Relaxed structures: Zr2Ti4NbN7

Hydrostatic pressure was applied to Zr2Ti4NbN7. The atoms and the lattice relaxed at each pressure.

Zr2Ti4NbN7 (R-3m), relaxed in rSCAN (VASP):
{"group": "R-3m", "cell": {"a": 3.088, "c": 52.995}, "sites": [["N", "3a", 0, 0, 0], ["N", "6c", 0, 0, 0.1413], ["N", "6c", 0, 0, 0.2882], ["N", "6c", 0, 0, 0.4237], ["Nb", "3b", 0, 0, 0.5], ["Ti", "6c", 0, 0, 0.0678], ["Ti", "6c", 0, 0, 0.3561], ["Zr", "6c", 0, 0, 0.2171]]}

Zr2Ti4NbN7 (R-3m), relaxed in LDA (SIESTA):
{"group": "R-3m", "cell": {"a": 3.048, "c": 52.373}, "sites": [["N", "3a", 0, 0, 0], ["N", "6c", 0, 0, 0.142], ["N", "6c", 0, 0, 0.2883], ["N", "6c", 0, 0, 0.4234], ["Nb", "3b", 0, 0, 0.5], ["Ti", "6c", 0, 0, 0.0677], ["Ti", "6c", 0, 0, 0.356], ["Zr", "6c", 0, 0, 0.2171]]}

Zr2Ti4NbN7 (R-3m), at 3 GPa, relaxed in PBE (VASP):
{"group": "R-3m", "cell": {"a": 3.084, "c": 52.919}, "sites": [["N", "3a", 0, 0, 0], ["N", "6c", 0, 0, 0.1421], ["N", "6c", 0, 0, 0.2881], ["N", "6c", 0, 0, 0.4237], ["Nb", "3b", 0, 0, 0.5], ["Ti", "6c", 0, 0, 0.0679], ["Ti", "6c", 0, 0, 0.3561], ["Zr", "6c", 0, 0, 0.2169]]}

Zr2Ti4NbN7 (R-3m), at 3 GPa, relaxed in rSCAN (VASP):
{"group": "R-3m", "cell": {"a": 3.077, "c": 52.832}, "sites": [["N", "3a", 0, 0, 0], ["N", "6c", 0, 0, 0.1413], ["N", "6c", 0, 0, 0.2883], ["N", "6c", 0, 0, 0.4236], ["Nb", "3b", 0, 0, 0.5], ["Ti", "6c", 0, 0, 0.0677], ["Ti", "6c", 0, 0, 0.356], ["Zr", "6c", 0, 0, 0.2172]]}

Zr2Ti4NbN7 (R-3m), at 3 GPa, relaxed in LDA (SIESTA):
{"group": "R-3m", "cell": {"a": 3.038, "c": 52.211}, "sites": [["N", "3a", 0, 0, 0], ["N", "6c", 0, 0, 0.142], ["N", "6c", 0, 0, 0.2883], ["N", "6c", 0, 0, 0.4233], ["Nb", "3b", 0, 0, 0.5], ["Ti", "6c", 0, 0, 0.0677], ["Ti", "6c", 0, 0, 0.3559], ["Zr", "6c", 0, 0, 0.2172]]}

Zr2Ti4NbN7 (R-3m), at 6 GPa, relaxed in PBE (VASP):
{"group": "R-3m", "cell": {"a": 3.073, "c": 52.743}, "sites": [["N", "3a", 0, 0, 0], ["N", "6c", 0, 0, 0.1421], ["N", "6c", 0, 0, 0.2882], ["N", "6c", 0, 0, 0.4237], ["Nb", "3b", 0, 0, 0.5], ["Ti", "6c", 0, 0, 0.0678], ["Ti", "6c", 0, 0, 0.356], ["Zr", "6c", 0, 0, 0.217]]}

Zr2Ti4NbN7 (R-3m), at 6 GPa, relaxed in rSCAN (VASP):
{"group": "R-3m", "cell": {"a": 3.067, "c": 52.67}, "sites": [["N", "3a", 0, 0, 0], ["N", "6c", 0, 0, 0.1413], ["N", "6c", 0, 0, 0.2883], ["N", "6c", 0, 0, 0.4235], ["Nb", "3b", 0, 0, 0.5], ["Ti", "6c", 0, 0, 0.0677], ["Ti", "6c", 0, 0, 0.356], ["Zr", "6c", 0, 0, 0.2172]]}

Zr2Ti4NbN7 (R-3m), at 6 GPa, relaxed in LDA (SIESTA):
{"group": "R-3m", "cell": {"a": 3.029, "c": 52.055}, "sites": [["N", "3a", 0, 0, 0], ["N", "6c", 0, 0, 0.142], ["N", "6c", 0, 0, 0.2883], ["N", "6c", 0, 0, 0.4233], ["Nb", "3b", 0, 0, 0.5], ["Ti", "6c", 0, 0, 0.0677], ["Ti", "6c", 0, 0, 0.3559], ["Zr", "6c", 0, 0, 0.2172]]}

Zr2Ti4NbN7 (R-3m), at 12 GPa, relaxed in PBE (VASP):
{"group": "R-3m", "cell": {"a": 3.053, "c": 52.416}, "sites": [["N", "3a", 0, 0, 0], ["N", "6c", 0, 0, 0.1421], ["N", "6c", 0, 0, 0.2882], ["N", "6c", 0, 0, 0.4235], ["Nb", "3b", 0, 0, 0.5], ["Ti", "6c", 0, 0, 0.0678], ["Ti", "6c", 0, 0, 0.356], ["Zr", "6c", 0, 0, 0.217]]}

Zr2Ti4NbN7 (R-3m), at 12 GPa, relaxed in rSCAN (VASP):
{"group": "R-3m", "cell": {"a": 3.047, "c": 52.376}, "sites": [["N", "3a", 0, 0, 0], ["N", "6c", 0, 0, 0.1413], ["N", "6c", 0, 0, 0.2883], ["N", "6c", 0, 0, 0.4234], ["Nb", "3b", 0, 0, 0.5], ["Ti", "6c", 0, 0, 0.0677], ["Ti", "6c", 0, 0, 0.356], ["Zr", "6c", 0, 0, 0.2173]]}

Zr2Ti4NbN7 (R-3m), at 12 GPa, relaxed in LDA (SIESTA):
{"group": "R-3m", "cell": {"a": 3.011, "c": 51.77}, "sites": [["N", "3a", 0, 0, 0], ["N", "6c", 0, 0, 0.142], ["N", "6c", 0, 0, 0.2884], ["N", "6c", 0, 0, 0.4231], ["Nb", "3b", 0, 0, 0.5], ["Ti", "6c", 0, 0, 0.0676], ["Ti", "6c", 0, 0, 0.3559], ["Zr", "6c", 0, 0, 0.2173]]}
